Relaxed structures: LiB3C3

In LiB3C3, one C atom in 12 (next to 2 B and 1 C) was replaced by N, F or Cl. All runs used one cell of 28 atoms, in which the atoms and the lattice relaxed.

LiB3C3 (Amm2), relaxed in PBEsol (VASP) (doubtful):
{"group": "Amm2", "cell": {"a": 3.506, "b": 7.91, "c": 4.776}, "sites": [["B", "2b", 0.5, 0, 0.3623], ["B", "4e", 0.5, 0.1751, 0.1553], ["C", "2b", 0.5, 0, 0.6823], ["C", "4e", 0.5, 0.1609, 0.8366], ["Li", "2a", 0, 0, 0.9717]]}

N substituting for C (next to 2 B and 1 C) in LiB3C3 (Amm2), 1 in 12, relaxed in PBEsol (VASP):
28
Lattice="-3.5038 0.0019 4.7272 -3.5038 -0.0019 -4.7272 0 -7.9399 -0.0034" pbc="T T T"
Li -3.537 -7.93 -4.605
Li -3.502 -3.973 -2.242
B -5.256 -0.014 -1.67
B -1.752 -0.011 -1.716
C -5.256 -5.248 -1.588
C -1.752 -5.245 -1.6
C -5.256 -2.702 -1.56
C -1.752 -2.66 -1.619
C -5.256 -3.978 -0.853
C -1.752 -3.959 -0.887
B -5.256 -6.553 -0.74
B -1.752 -6.554 -0.744
B -5.256 -1.39 -0.703
B -1.752 -1.392 -0.734
Li -3.471 -7.928 0.122
B -1.752 -3.956 0.644
B -5.256 -3.967 0.68
C -5.256 -6.704 0.786
C -1.752 -6.67 0.775
N -5.256 -1.278 0.776
C -1.752 -1.273 0.787
C -1.752 -7.936 1.522
C -5.256 -0.017 1.484
B -5.256 -5.369 1.596
B -1.752 -5.359 1.621
B -5.256 -2.55 1.569
B -1.752 -2.573 1.641
Li -3.506 -3.971 2.485

Cl substituting for C (next to 2 B and 1 C) in LiB3C3 (Amm2), 1 in 12, relaxed in PBEsol (VASP):
28
Lattice="-3.5425 0.0174 4.765 -3.5425 -0.0174 -4.765 0 -8.2731 -0.0284" pbc="T T T"
Li -3.609 -8.209 -4.687
Li -3.55 -4.207 -2.228
C -5.314 -2.971 -1.679
B -5.314 -0.039 -1.715
B -1.771 -8.205 -1.633
C -5.314 -5.52 -1.61
C -1.771 -2.843 -1.577
C -1.771 -5.412 -1.532
B -5.314 -1.591 -1.119
C -5.314 -4.221 -0.917
C -1.771 -4.105 -0.867
B -5.314 -6.848 -0.836
B -1.771 -1.434 -0.809
B -1.771 -6.735 -0.728
Li -3.476 -8.192 0.078
B -5.314 -4.236 0.643
C -5.314 -6.842 0.731
B -1.771 -4.183 0.669
Cl -5.314 -1.459 0.724
C -1.771 -6.98 0.8
C -1.771 -1.327 0.757
C -1.771 0.006 1.483
B -1.771 -5.594 1.606
B -1.771 -2.672 1.556
B -5.314 -5.522 1.687
B -5.314 -2.968 1.681
C -5.314 -7.612 1.792
Li -3.535 -4.19 2.537
